Relaxed structures: CS2

In CS2, every S atom was replaced by Se or Te. Each began in the structure of CS2, and the atoms and the lattice relaxed within its symmetry.

CS2 (P42/mnm), relaxed in PBEsol+D3 (GPAW):
{"group": "P4_2/mnm", "cell": {"a": 5.146, "c": 5.564}, "sites": [["C", "2a", 0, 0, 0], ["S", "4f", 0.2141, 0.2141, 0]]}

CS2 (P42/mnm), relaxed in vdW-DF3-opt2 (Quantum ESPRESSO):
{"group": "P4_2/mnm", "cell": {"a": 5.157, "c": 5.753}, "sites": [["C", "2a", 0, 0, 0], ["S", "4f", 0.2142, 0.2142, 0]]}

CSe2 (P42/mnm), relaxed in PBEsol+D3 (GPAW):
{"group": "P4_2/mnm", "cell": {"a": 5.426, "c": 5.648}, "sites": [["C", "2a", 0, 0, 0], ["Se", "4f", 0.2216, 0.2216, 0]]}

CSe2 (P42/mnm), relaxed in vdW-DF3-opt2 (Quantum ESPRESSO):
{"group": "P4_2/mnm", "cell": {"a": 5.554, "c": 5.833}, "sites": [["C", "2a", 0, 0, 0], ["Se", "4f", 0.2164, 0.2164, 0]]}

CTe2 (P42/mnm), unstable to distortion according to a learned potential, relaxed in PBEsol+D3 (GPAW):
{"group": "P4_2/mnm", "cell": {"a": 6.527, "c": 4.527}, "sites": [["C", "2a", 0, 0, 0], ["Te", "4f", 0.207, 0.207, 0]]}

CTe2 (P42/mnm), unstable to distortion according to a learned potential, relaxed in vdW-DF3-opt2 (Quantum ESPRESSO):
{"group": "P4_2/mnm", "cell": {"a": 6.812, "c": 4.578}, "sites": [["C", "2a", 0, 0, 0], ["Te", "4f", 0.1993, 0.1993, 0]]}
